Monoclinic C10H24As2O4 from first principles

C10H24As2O4 was derived from C10H24N2O4 (C2/m) by replacing N by As.

rVV10: plane-wave DFT (our DFT code), gave the structure
HSE06+D3(BJ): hybrid DFT (VASP), at the rVV10 geometry

Computing times, on virtual CPUs of a shared AMD EPYC server
Method | k-points | One run
rVV10 (our DFT code) | 4×4×3 | 76 s on 1 CPU
r2SCAN+D3(BJ) (GPAW) | 4×4×3 | not given
RS-DDH (VASP) | 2×2×2 | not given
HSE06+D3(BJ) (VASP) | 3×3×2 | not given
HSE06+BSE (VASP) | 4×4×3 | not given
One run is the wall time to compute the 40-atom cell from scratch, at fixed geometry with those k-points, plus any analysis of its bands, orbitals and charges, which differs between methods. One run of RS-DDH (VASP) leaves out the run for its permittivity. Semilocal runs correct the energies, forces and stresses of HSE06+D3(BJ) (VASP) for a coarse k-mesh, and a single run's time leaves them out. The time of a method with +BSE in its name includes its semilocal bands and screening, but not the run whose gap it borrows.

An atom moved by 0.8 Å as the cell relaxed, so its bonds may not be those that it was built with. A machine-learned potential finds that this structure, once disturbed, distorts and gains at least 31 meV per atom. The formation energy's elemental references include diamond-cubic C. The HSE06+D3(BJ) k-mesh is coarse, which can put its gap about 0.05 eV off.

data_C10H24As2O4
_symmetry_space_group_name_H-M 'C2/m'
_symmetry_Int_Tables_number 12
_cell_length_a 12.517
_cell_length_b 8.412
_cell_length_c 8.315
_cell_angle_alpha 90
_cell_angle_beta 119.35
_cell_angle_gamma 90
loop_
_atom_site_label
_atom_site_fract_x
_atom_site_fract_y
_atom_site_fract_z
H1 0.4097 0.1614 0.0428
H2 0.2335 0 0.0171
H3 0.0978 0.3933 0.3212
H4 0.297 0 0.4792
H5 0.1017 0.1534 0.6783
H6 0.1175 0.1521 0.4764
H7 0.2748 0.2418 0.3243
C1 0.2471 0 0.6926
C2 0.3443 0 0.6311
C3 0.1682 0.1506 0.6284
C4 0 0.094 0
As1 0.6646 0 0.0313
O1 0.4721 0.3377 0.1107

Band gap (eV): rVV10 gives 2.99, HSE06+D3(BJ) gives 4.52
Formation energy (eV/atom): rVV10 gives −0.284
Volume per atom (Å³): rVV10 gives 9.54
Highest TO phonon at Γ (cm⁻¹): rVV10 gives 3036

In rVV10 the gap is indirect; the valence edge is mainly O p; the conduction edge is mainly C p and O p. The hybrid RS-DDH in the program VASP disagrees on the band gap, giving 6.30 eV. The machine-learned potential MACE-MPA-0+D3(BJ) has no result, as it relaxes the crystal to another structure. Excitons were added by the Bethe-Salpeter equation (HSE06+BSE, in VASP), on PBEsol bands moved rigidly to the gap of HSE06+D3(BJ). In tests, such excitons' binding energies lay up to 35% above those of published calculations. The ions are held still. In a polar crystal their screening weakens the real binding, at times severalfold if it is well under 1 eV. In HSE06+BSE, the lowest direct exciton's binding energy is 2.56 eV. The binding energy counts from the smallest direct gap, and that exciton is dark or weak.

At 0 K, rVV10 finds it unstable, with imaginary vibration at the zone centre (down to 175i cm⁻¹).